ScRhSnAl4 (P4/mmm)

ScRhSnAl4 was derived from ScRhGaAl4 (P4/mmm) by replacing Ga by Sn.

Structure relaxed by r2SCAN in our DFT code. Relaxed separately: the hybrid HSE06 (our DFT code), PBEsol (our DFT code) and the machine-learned potential PET-OMat-S.

Computing times, on virtual CPUs of a shared AMD EPYC server
Method | k-points | One run
r2SCAN (our DFT code) | 10×10×6 | 46 s on 1 CPU
r2SCAN (GPAW) | 10×10×6 | not given
PBEsol (our DFT code) | 10×10×6 | 26 s on 1 CPU
MS0 (VASP) | 10×10×6 | not given
r2SCAN (our DFT code, second run) | 10×10×6 | 30 s on 1 CPU
HSE06 (our DFT code) | 8×8×5 | 39 s on 4 CPUs
PET-OMat-S | n/a | under 1 s on 1 CPU
One run is the wall time to compute the 7-atom cell from scratch, at fixed geometry with those k-points, plus any analysis of its bands, orbitals and charges, which differs between methods.

HSE06 tends to make a metal's bands too wide and its moments too large, so a GGA is often nearer to measurement. The density of states is a broadened average over interpolated bands, and can be 20% or more from the value at the Fermi level itself.

The crystal is tetragonal (P4/mmm). Its primitive cell in JSON:
{"lattice_angstrom": [[4.2784, 0.0, 0.0], [0.0, 4.2784, 0.0], [0.0, 0.0, 6.8239]], "species": ["Al", "Al", "Al", "Al", "Sc", "Sn", "Rh"], "fractional": [[0.0, 0.5, 0.3056], [0.0, 0.5, 0.6944], [0.5, 0.0, 0.3056], [0.5, 0.0, 0.6944], [0.0, 0.0, 0.0], [0.5, 0.5, 0.0], [0.0, 0.0, 0.5]]}

At 0 K, PBEsol finds no imaginary vibration at the zone centre.

Property | r2SCAN | HSE06 | PBEsol | PET-OMat-S
Formation energy (eV/atom) | −0.607 | −0.670 | −0.586 | −0.559
Volume per atom (Å³) | 17.84 | 17.80 | 17.64 | 18.22
Bulk modulus (GPa) | 105 | 105 | 103 | 93
Density of states at E_F (states/eV per atom) | 0.30 | 0.25 | 0.34 | n/a
Shear modulus (GPa) | 53 | 53 | 50 | 44
Debye temperature from elasticity (K) | 415 | 415 | 400 | 381
Highest phonon at Γ (cm⁻¹) | n/a | 387 | 367 | 367

It has no band gap in r2SCAN. It has none in HSE06 either.